Relaxed structures: Cu2Sn3

The outermost plane of Sn on both faces of a (0001) film of Cu2Sn3 was replaced by Al, In or Sb. The film has 10 atoms in its cell. They relaxed, at the in-plane lattice that an earlier step gave it.

A (0001) film of Cu2Sn3, about 13 Å thick, relaxed in PBEsol:
10
Lattice="4.3206 0 0 -2.1603 3.7417 0 0 0 23.7481" pbc="T T F"
Sn 2.16 1.247 6.505
Cu 0 2.494 7.495
Sn 0 0 8.601
Cu 0 2.494 10.013
Sn 2.16 1.247 10.959
Sn 0 2.494 12.79
Cu 2.16 1.247 13.735
Sn 0 0 15.147
Cu 2.16 1.247 16.253
Sn 0 2.494 17.243

A (0001) film of Cu2Sn3, about 13 Å thick, relaxed in r2SCAN:
10
Lattice="4.3206 0 0 -2.1603 3.7417 0 0 0 23.7481" pbc="T T F"
Sn 2.16 1.247 6.401
Cu 0 2.494 7.462
Sn 0 0 8.511
Cu 0 2.494 9.989
Sn 2.16 1.247 10.974
Sn 0 2.494 12.774
Cu 2.16 1.247 13.759
Sn 0 0 15.237
Cu 2.16 1.247 16.286
Sn 0 2.494 17.347

A (0001) film of Cu2Sn3, about 13 Å thick, with Al for the outermost Sn, relaxed in PBEsol:
10
Lattice="4.3206 0 0 -2.1603 3.7417 0 0 0 23.7382" pbc="T T F"
Al 2.16 1.247 6.912
Cu 0 2.494 7.489
Sn 0 0 8.599
Cu 0 2.494 9.989
Sn 2.16 1.247 10.971
Sn 0 2.494 12.767
Cu 2.16 1.247 13.749
Sn 0 0 15.139
Cu 2.16 1.247 16.249
Al 0 2.494 16.826

A (0001) film of Cu2Sn3, about 13 Å thick, with Al for the outermost Sn, relaxed in r2SCAN:
10
Lattice="4.3206 0 0 -2.1603 3.7417 0 0 0 23.7382" pbc="T T F"
Al 2.16 1.247 6.851
Cu 0 2.494 7.444
Sn 0 0 8.487
Cu 0 2.494 9.966
Sn 2.16 1.247 10.993
Sn 0 2.494 12.745
Cu 2.16 1.247 13.772
Sn 0 0 15.251
Cu 2.16 1.247 16.294
Al 0 2.494 16.887

A (0001) film of Cu2Sn3, about 13 Å thick, with In for the outermost Sn, relaxed in PBEsol:
10
Lattice="4.3206 0 0 -2.1603 3.7417 0 0 0 23.7382" pbc="T T F"
In 2.16 1.247 6.506
Cu 0 2.494 7.499
Sn 0 0 8.676
Cu 0 2.494 9.973
Sn 2.16 1.247 10.94
Sn 0 2.494 12.798
Cu 2.16 1.247 13.765
Sn 0 0 15.062
Cu 2.16 1.247 16.239
In 0 2.494 17.232

A (0001) film of Cu2Sn3, about 13 Å thick, with In for the outermost Sn, relaxed in r2SCAN:
10
Lattice="4.3206 0 0 -2.1603 3.7417 0 0 0 23.7382" pbc="T T F"
In 2.16 1.247 6.408
Cu 0 2.494 7.452
Sn 0 0 8.626
Cu 0 2.494 9.943
Sn 2.16 1.247 10.941
Sn 0 2.494 12.798
Cu 2.16 1.247 13.795
Sn 0 0 15.112
Cu 2.16 1.247 16.286
In 0 2.494 17.331

A (0001) film of Cu2Sn3, about 13 Å thick, with Sb for the outermost Sn, relaxed in PBEsol:
10
Lattice="4.3206 0 0 -2.1603 3.7417 0 0 0 23.7382" pbc="T T F"
Sb 2.16 1.247 6.454
Cu 0 2.494 7.443
Sn 0 0 8.591
Cu 0 2.494 10.031
Sn 2.16 1.247 10.963
Sn 0 2.494 12.775
Cu 2.16 1.247 13.707
Sn 0 0 15.147
Cu 2.16 1.247 16.296
Sb 0 2.494 17.285

A (0001) film of Cu2Sn3, about 13 Å thick, with Sb for the outermost Sn, relaxed in r2SCAN:
10
Lattice="4.3206 0 0 -2.1603 3.7417 0 0 0 23.7382" pbc="T T F"
Sb 2.16 1.247 6.368
Cu 0 2.494 7.399
Sn 0 0 8.521
Cu 0 2.494 10.005
Sn 2.16 1.247 10.978
Sn 0 2.494 12.76
Cu 2.16 1.247 13.733
Sn 0 0 15.217
Cu 2.16 1.247 16.339
Sb 0 2.494 17.37
